Relaxed structures: TaGe2

In TaGe2, every Ta atom was replaced by V, Zr or Nb. Each began in the structure of TaGe2, and the atoms and the lattice relaxed within its symmetry.

TaGe2 (Fddd), relaxed in r2SCAN+rVV10:
{"group": "Fddd", "origin": 2, "cell": {"a": 4.956, "b": 8.796, "c": 8.825}, "sites": [["Ge", "16g", 0.125, 0.125, 0.4695], ["Ta", "8a", 0.125, 0.125, 0.125]]}

TaGe2 (Fddd), relaxed in HSEsol+SOC:
{"group": "Fddd", "origin": 2, "cell": {"a": 4.919, "b": 8.747, "c": 8.786}, "sites": [["Ge", "16g", 0.125, 0.125, 0.4697], ["Ta", "8a", 0.125, 0.125, 0.125]]}

VGe2 (Fddd), relaxed in r2SCAN+rVV10:
{"group": "Fddd", "origin": 2, "cell": {"a": 4.774, "b": 8.436, "c": 8.561}, "sites": [["Ge", "16f", 0.125, 0.2893, 0.125], ["V", "8b", 0.125, 0.125, 0.625]]}

VGe2 (Fddd), relaxed in HSE06:
{"group": "Fddd", "origin": 2, "cell": {"a": 4.739, "b": 8.487, "c": 8.532}, "sites": [["Ge", "16f", 0.125, 0.2876, 0.125], ["V", "8b", 0.125, 0.125, 0.625]]}

VGe2 (Fddd), relaxed in HSEsol+SOC:
{"group": "Fddd", "origin": 2, "cell": {"a": 4.701, "b": 8.38, "c": 8.481}, "sites": [["Ge", "16f", 0.125, 0.2881, 0.125], ["V", "8b", 0.125, 0.125, 0.625]]}

ZrGe2 (Fddd), relaxed in r2SCAN+rVV10:
{"group": "Fddd", "origin": 2, "cell": {"a": 5.247, "b": 8.954, "c": 9.147}, "sites": [["Ge", "16f", 0.125, 0.2852, 0.125], ["Zr", "8b", 0.125, 0.125, 0.625]]}

ZrGe2 (Fddd), relaxed in HSEsol+SOC:
{"group": "Fddd", "origin": 2, "cell": {"a": 5.194, "b": 8.889, "c": 9.082}, "sites": [["Ge", "16f", 0.125, 0.2865, 0.125], ["Zr", "8b", 0.125, 0.125, 0.625]]}

NbGe2 (Fddd), relaxed in r2SCAN+rVV10:
{"group": "Fddd", "origin": 2, "cell": {"a": 4.977, "b": 8.823, "c": 8.831}, "sites": [["Ge", "16f", 0.125, 0.2817, 0.125], ["Nb", "8b", 0.125, 0.125, 0.625]]}

NbGe2 (Fddd), relaxed in HSEsol+SOC:
{"group": "Fddd", "origin": 2, "cell": {"a": 4.927, "b": 8.752, "c": 8.771}, "sites": [["Ge", "16f", 0.125, 0.2818, 0.125], ["Nb", "8b", 0.125, 0.125, 0.625]]}

ZrGe2 (Fddd), held on the lattice of TaGe2, relaxed in r2SCAN:
{"group": "Fddd", "origin": 2, "cell": {"a": 4.967, "b": 8.812, "c": 8.876}, "sites": [["Ge", "16g", 0.125, 0.125, 0.4645], ["Zr", "8a", 0.125, 0.125, 0.125]]}

ZrGe2 (Fddd), held on the lattice of TaGe2, relaxed in PBEsol:
{"group": "Fddd", "origin": 2, "cell": {"a": 4.966, "b": 8.702, "c": 8.837}, "sites": [["Ge", "16f", 0.125, 0.2867, 0.125], ["Zr", "8b", 0.125, 0.125, 0.625]]}

ZrGe2 (Fddd), held on the lattice of TaGe2, relaxed in r2SCAN+rVV10:
{"group": "Fddd", "origin": 2, "cell": {"a": 4.956, "b": 8.794, "c": 8.829}, "sites": [["Ge", "16g", 0.125, 0.125, 0.4645], ["Zr", "8a", 0.125, 0.125, 0.125]]}

ZrGe2 (Fddd), held on the lattice of TaGe2, relaxed in HSE06:
{"group": "Fddd", "origin": 2, "cell": {"a": 4.952, "b": 8.789, "c": 8.895}, "sites": [["Ge", "16g", 0.125, 0.125, 0.4634], ["Zr", "8a", 0.125, 0.125, 0.125]]}

ZrGe2 (Fddd), held on the lattice of TaGe2, relaxed in HSEsol+SOC:
{"group": "Fddd", "origin": 2, "cell": {"a": 4.921, "b": 8.741, "c": 8.788}, "sites": [["Ge", "16g", 0.125, 0.125, 0.4633], ["Zr", "8a", 0.125, 0.125, 0.125]]}
